Relaxed structures: AlP

Biaxial strain was applied to AlP in the (110) plane. Positive strain is tensile. The atoms and the rest of the lattice relaxed, so that the only stress is the imposed one.

AlP (F-43m), relaxed in r2SCANh (VASP):
{"group": "F-43m", "cell": {"a": 5.465}, "sites": [["Al", "4a", 0, 0, 0], ["P", "4d", 0.25, 0.25, 0.75]]}

AlP (F-43m), -1% biaxial strain in the (110) plane, relaxed in r2SCAN (VASP):
{"group": "Imm2", "cell": {"a": 3.831, "b": 3.894, "c": 5.418}, "sites": [["Al", "2a", 0, 0, 0.0012], ["P", "2b", 0, 0.5, 0.2488]]}

AlP (F-43m), -1% biaxial strain in the (110) plane, relaxed in WC (ABINIT):
{"group": "Imm2", "cell": {"a": 3.832, "b": 3.897, "c": 5.42}, "sites": [["Al", "2a", 0, 0, 0.9986], ["P", "2b", 0, 0.5, 0.7514]]}

AlP (F-43m), -1% biaxial strain in the (110) plane, relaxed in OFR2 (VASP):
{"group": "Imm2", "cell": {"a": 3.824, "b": 3.889, "c": 5.409}, "sites": [["Al", "2a", 0, 0, 0.9987], ["P", "2b", 0, 0.5, 0.7513]]}

AlP (F-43m), -1% biaxial strain in the (110) plane, relaxed in r2SCANh (VASP):
{"group": "Imm2", "cell": {"a": 3.825, "b": 3.889, "c": 5.41}, "sites": [["Al", "2a", 0, 0, 0.9988], ["P", "2b", 0, 0.5, 0.7512]]}

AlP (F-43m), -0.5% biaxial strain in the (110) plane, relaxed in r2SCAN (VASP):
{"group": "Imm2", "cell": {"a": 3.85, "b": 3.881, "c": 5.445}, "sites": [["Al", "2a", 0, 0, 0.0006], ["P", "2b", 0, 0.5, 0.2494]]}

AlP (F-43m), -0.5% biaxial strain in the (110) plane, relaxed in WC (ABINIT):
{"group": "Imm2", "cell": {"a": 3.852, "b": 3.884, "c": 5.447}, "sites": [["Al", "2a", 0, 0, 0.0007], ["P", "2b", 0, 0.5, 0.2493]]}

AlP (F-43m), -0.5% biaxial strain in the (110) plane, relaxed in OFR2 (VASP):
{"group": "Imm2", "cell": {"a": 3.844, "b": 3.876, "c": 5.436}, "sites": [["Al", "2a", 0, 0, 0.0006], ["P", "2b", 0, 0.5, 0.2494]]}

AlP (F-43m), -0.5% biaxial strain in the (110) plane, relaxed in r2SCANh (VASP):
{"group": "Imm2", "cell": {"a": 3.845, "b": 3.876, "c": 5.437}, "sites": [["Al", "2a", 0, 0, 0.9994], ["P", "2b", 0, 0.5, 0.7506]]}

AlP (F-43m), +0.5% biaxial strain in the (110) plane, relaxed in r2SCAN (VASP):
{"group": "Imm2", "cell": {"a": 3.858, "b": 3.889, "c": 5.5}, "sites": [["Al", "2a", 0, 0, 0.9994], ["P", "2b", 0, 0.5, 0.7506]]}

AlP (F-43m), +0.5% biaxial strain in the (110) plane, relaxed in WC (ABINIT):
{"group": "Imm2", "cell": {"a": 3.858, "b": 3.89, "c": 5.502}, "sites": [["Al", "2a", 0, 0, 0.9994], ["P", "2b", 0, 0.5, 0.7506]]}

AlP (F-43m), +0.5% biaxial strain in the (110) plane, relaxed in OFR2 (VASP):
{"group": "Imm2", "cell": {"a": 3.851, "b": 3.882, "c": 5.491}, "sites": [["Al", "2a", 0, 0, 0.9994], ["P", "2b", 0, 0.5, 0.7506]]}

AlP (F-43m), +0.5% biaxial strain in the (110) plane, relaxed in r2SCANh (VASP):
{"group": "Imm2", "cell": {"a": 3.853, "b": 3.883, "c": 5.492}, "sites": [["Al", "2a", 0, 0, 0.9994], ["P", "2b", 0, 0.5, 0.7506]]}

AlP (F-43m), +1% biaxial strain in the (110) plane, relaxed in r2SCAN (VASP):
{"group": "Imm2", "cell": {"a": 3.847, "b": 3.908, "c": 5.527}, "sites": [["Al", "2a", 0, 0, 0.9989], ["P", "2b", 0, 0.5, 0.7511]]}

AlP (F-43m), +1% biaxial strain in the (110) plane, relaxed in WC (ABINIT):
{"group": "Imm2", "cell": {"a": 3.846, "b": 3.91, "c": 5.529}, "sites": [["Al", "2a", 0, 0, 0.9988], ["P", "2b", 0, 0.5, 0.7512]]}

AlP (F-43m), +1% biaxial strain in the (110) plane, relaxed in OFR2 (VASP):
{"group": "Imm2", "cell": {"a": 3.84, "b": 3.902, "c": 5.518}, "sites": [["Al", "2a", 0, 0, 0.9989], ["P", "2b", 0, 0.5, 0.7511]]}

AlP (F-43m), +1% biaxial strain in the (110) plane, relaxed in r2SCANh (VASP):
{"group": "Imm2", "cell": {"a": 3.842, "b": 3.903, "c": 5.519}, "sites": [["Al", "2a", 0, 0, 0.9989], ["P", "2b", 0, 0.5, 0.7511]]}

AlP (F-43m), +1% biaxial strain in the (110) plane, other dimensions held, relaxed in r2SCAN (VASP):
{"group": "Imm2", "cell": {"a": 3.87, "b": 3.908, "c": 5.527}, "sites": [["Al", "2a", 0, 0, 0.9993], ["P", "2b", 0, 0.5, 0.7507]]}

AlP (F-43m), +1% biaxial strain in the (110) plane, other dimensions held, relaxed in WC (ABINIT):
{"group": "Imm2", "cell": {"a": 3.871, "b": 3.91, "c": 5.529}, "sites": [["Al", "2a", 0, 0, 0.9993], ["P", "2b", 0, 0.5, 0.7507]]}

AlP (F-43m), +1% biaxial strain in the (110) plane, other dimensions held, relaxed in OFR2 (VASP):
{"group": "Imm2", "cell": {"a": 3.863, "b": 3.902, "c": 5.518}, "sites": [["Al", "2a", 0, 0, 0.9993], ["P", "2b", 0, 0.5, 0.7507]]}

AlP (F-43m), +1% biaxial strain in the (110) plane, other dimensions held, relaxed in r2SCANh (VASP):
{"group": "Imm2", "cell": {"a": 3.864, "b": 3.903, "c": 5.519}, "sites": [["Al", "2a", 0, 0, 0.9993], ["P", "2b", 0, 0.5, 0.7507]]}
